Relaxed structures: SrPdNiAl5

In SrPdNiAl5, every Ni atom was replaced by Fe, Co or Ir. Each began in the structure of SrPdNiAl5, and the atoms and the lattice relaxed within its symmetry.

SrPdNiAl5 (Imm2), relaxed in PBEsol:
{"group": "Imm2", "cell": {"a": 4.021, "b": 7.215, "c": 9.869}, "sites": [["Al", "2b", 0, 0.5, 0.991], ["Al", "4d", 0, 0.1825, 0.3373], ["Al", "4d", 0, 0.1973, 0.6543], ["Ni", "2b", 0, 0.5, 0.7611], ["Pd", "2b", 0, 0.5, 0.2336], ["Sr", "2a", 0, 0, 0.9997]]}

SrPdNiAl5 (Imm2), relaxed in r2SCAN+rVV10:
{"group": "Imm2", "cell": {"a": 4.038, "b": 7.221, "c": 9.88}, "sites": [["Al", "2b", 0, 0.5, 0.9909], ["Al", "4d", 0, 0.1815, 0.3363], ["Al", "4d", 0, 0.1964, 0.6554], ["Ni", "2b", 0, 0.5, 0.7616], ["Pd", "2b", 0, 0.5, 0.2332], ["Sr", "2a", 0, 0, 0.9994]]}

SrPdNiAl5 (Imm2), relaxed in HSE06:
{"group": "Imm2", "cell": {"a": 4.047, "b": 7.241, "c": 9.919}, "sites": [["Al", "2b", 0, 0.5, 0.9904], ["Al", "4d", 0, 0.182, 0.3362], ["Al", "4d", 0, 0.1975, 0.6559], ["Ni", "2b", 0, 0.5, 0.763], ["Pd", "2b", 0, 0.5, 0.2316], ["Sr", "2a", 0, 0, 0.9992]]}

SrPdFeAl5 (Imm2), spin-polarized, relaxed in PBEsol:
{"group": "Imm2", "cell": {"a": 3.984, "b": 7.265, "c": 9.955}, "sites": [["Al", "2b", 0, 0.5, 0.9918], ["Al", "4d", 0, 0.1808, 0.3352], ["Al", "4d", 0, 0.1988, 0.6558], ["Fe", "2b", 0, 0.5, 0.7631], ["Pd", "2b", 0, 0.5, 0.2341], ["Sr", "2a", 0, 0, 0.9975]]}

SrPdFeAl5 (Imm2), spin-polarized, relaxed in r2SCAN+rVV10:
{"group": "Imm2", "cell": {"a": 4.031, "b": 7.359, "c": 9.955}, "sites": [["Al", "2b", 0, 0.5, 0.9921], ["Al", "4d", 0, 0.1833, 0.3381], ["Al", "4d", 0, 0.1911, 0.6552], ["Fe", "2b", 0, 0.5, 0.7588], ["Pd", "2b", 0, 0.5, 0.2343], ["Sr", "2a", 0, 0, 0.9967]]}

SrPdCoAl5 (Imm2), relaxed in PBEsol:
{"group": "Imm2", "cell": {"a": 4.013, "b": 7.213, "c": 9.892}, "sites": [["Al", "2b", 0, 0.5, 0.9915], ["Al", "4d", 0, 0.1808, 0.334], ["Al", "4d", 0, 0.1997, 0.6564], ["Co", "2b", 0, 0.5, 0.7642], ["Pd", "2b", 0, 0.5, 0.2334], ["Sr", "2a", 0, 0, 0.9987]]}

SrPdCoAl5 (Imm2), relaxed in r2SCAN+rVV10:
{"group": "Imm2", "cell": {"a": 4.038, "b": 7.214, "c": 9.905}, "sites": [["Al", "2b", 0, 0.5, 0.9912], ["Al", "4d", 0, 0.1798, 0.3328], ["Al", "4d", 0, 0.1988, 0.658], ["Co", "2b", 0, 0.5, 0.7648], ["Pd", "2b", 0, 0.5, 0.2327], ["Sr", "2a", 0, 0, 0.9983]]}

SrPdIrAl5 (Imm2), relaxed in PBEsol:
{"group": "Imm2", "cell": {"a": 4.061, "b": 7.314, "c": 10.036}, "sites": [["Al", "2b", 0, 0.5, 0.9982], ["Al", "4d", 0, 0.1867, 0.3369], ["Al", "4d", 0, 0.193, 0.6518], ["Ir", "2b", 0, 0.5, 0.7614], ["Pd", "2b", 0, 0.5, 0.2354], ["Sr", "2a", 0, 0, 0.9963]]}

SrPdIrAl5 (Imm2), relaxed in r2SCAN+rVV10:
{"group": "Imm2", "cell": {"a": 4.092, "b": 7.31, "c": 10.035}, "sites": [["Al", "2b", 0, 0.5, 0.9982], ["Al", "4d", 0, 0.1855, 0.3352], ["Al", "4d", 0, 0.192, 0.6534], ["Ir", "2b", 0, 0.5, 0.7622], ["Pd", "2b", 0, 0.5, 0.235], ["Sr", "2a", 0, 0, 0.996]]}

SrPdIrAl5 (Imm2), relaxed in HSE06:
{"group": "Imm2", "cell": {"a": 4.108, "b": 7.313, "c": 10.1}, "sites": [["Al", "2b", 0, 0.5, 0.9985], ["Al", "4d", 0, 0.1858, 0.3335], ["Al", "4d", 0, 0.194, 0.6546], ["Ir", "2b", 0, 0.5, 0.7649], ["Pd", "2b", 0, 0.5, 0.2327], ["Sr", "2a", 0, 0, 0.9961]]}
